Relaxed structures: Nb2Al

One point defect at a time was put into Nb2Al: Al vacancy; Nb vacancy. The perfect cell has 24 atoms. Its lattice was held, and the atoms relaxed.

Nb2Al (I4/mcm), relaxed in r2SCAN (our DFT code):
{"group": "I4/mcm", "cell": {"a": 6.336, "c": 5.194}, "sites": [["Al", "4a", 0, 0, 0.25], ["Nb", "8h", 0.1552, 0.3448, 0]]}

Nb2Al (I4/mcm), relaxed in PBEsol (our DFT code):
{"group": "I4/mcm", "cell": {"a": 6.279, "c": 5.179}, "sites": [["Al", "4a", 0, 0, 0.25], ["Nb", "8h", 0.1541, 0.3459, 0]]}

Nb2Al (I4/mcm), relaxed in MS-B86bl (VASP):
{"group": "I4/mcm", "cell": {"a": 6.324, "c": 5.201}, "sites": [["Al", "4a", 0, 0, 0.25], ["Nb", "8h", 0.1547, 0.3453, 0]]}

A neutral Al vacancy in Nb2Al (I4/mcm), 24-atom cell, relaxed in r2SCAN (our DFT code):
{"group": "I422", "cell": {"a": 8.96, "c": 10.388}, "sites": [["Al", "2a", 0, 0, 0], ["Al", "4c", 0, 0.5, 0], ["Al", "4d", 0, 0.5, 0.25], ["Al", "4e", 0, 0, 0.2487], ["Nb", "16k", 0.0891, 0.24, 0.3804], ["Nb", "16k", 0.1002, 0.2473, 0.875]]}

A neutral Al vacancy in Nb2Al (I4/mcm), 24-atom cell, relaxed in PBEsol (our DFT code):
{"group": "I422", "cell": {"a": 8.88, "c": 10.359}, "sites": [["Al", "2a", 0, 0, 0], ["Al", "4c", 0, 0.5, 0], ["Al", "4d", 0, 0.5, 0.25], ["Al", "4e", 0, 0, 0.2486], ["Nb", "16k", 0.0897, 0.2392, 0.3812], ["Nb", "16k", 0.1018, 0.2474, 0.8748]]}

A neutral Al vacancy in Nb2Al (I4/mcm), 24-atom cell, relaxed in MS-B86bl (VASP):
{"group": "I422", "cell": {"a": 8.943, "c": 10.402}, "sites": [["Al", "2a", 0, 0, 0], ["Al", "4c", 0, 0.5, 0], ["Al", "4d", 0, 0.5, 0.25], ["Al", "4e", 0, 0, 0.2487], ["Nb", "16k", 0.0894, 0.239, 0.3811], ["Nb", "16k", 0.101, 0.247, 0.8748]]}

A neutral Nb vacancy in Nb2Al (I4/mcm), 24-atom cell, relaxed in r2SCAN (our DFT code):
{"group": "Imm2", "cell": {"a": 8.96, "b": 10.388, "c": 8.96}, "sites": [["Al", "8e", 0.2312, 0.3775, 0.2366], ["Al", "8e", 0.2423, 0.3755, 0.7552], ["Nb", "2a", 0, 0, 0.1593], ["Nb", "2a", 0, 0, 0.8295], ["Nb", "2b", 0, 0.5, 0.8946], ["Nb", "4c", 0.1456, 0, 0.4956], ["Nb", "4c", 0.1609, 0.5, 0.5031], ["Nb", "4d", 0, 0.2397, 0.355], ["Nb", "4d", 0, 0.2456, 0.6595], ["Nb", "8e", 0.1555, 0.2323, 0.9923]]}

A neutral Nb vacancy in Nb2Al (I4/mcm), 24-atom cell, relaxed in PBEsol (our DFT code):
{"group": "Imm2", "cell": {"a": 8.88, "b": 10.359, "c": 8.88}, "sites": [["Al", "8e", 0.2264, 0.3779, 0.2341], ["Al", "8e", 0.2396, 0.3758, 0.7559], ["Nb", "2a", 0, 0, 0.1594], ["Nb", "2a", 0, 0, 0.8274], ["Nb", "2b", 0, 0.5, 0.9086], ["Nb", "4c", 0.1448, 0, 0.4956], ["Nb", "4c", 0.1602, 0.5, 0.5016], ["Nb", "4d", 0, 0.2368, 0.357], ["Nb", "4d", 0, 0.2425, 0.6585], ["Nb", "8e", 0.155, 0.2297, 0.9913]]}

A neutral Nb vacancy in Nb2Al (I4/mcm), 24-atom cell, relaxed in MS-B86bl (VASP):
{"group": "Imm2", "cell": {"a": 8.943, "b": 10.402, "c": 8.943}, "sites": [["Al", "8e", 0.2257, 0.3779, 0.2334], ["Al", "8e", 0.2386, 0.3758, 0.756], ["Nb", "2a", 0, 0, 0.161], ["Nb", "2a", 0, 0, 0.8261], ["Nb", "2b", 0, 0.5, 0.9153], ["Nb", "4c", 0.1453, 0, 0.4952], ["Nb", "4c", 0.1618, 0.5, 0.5011], ["Nb", "4d", 0, 0.2356, 0.357], ["Nb", "4d", 0, 0.2418, 0.6581], ["Nb", "8e", 0.1558, 0.2286, 0.9908]]}
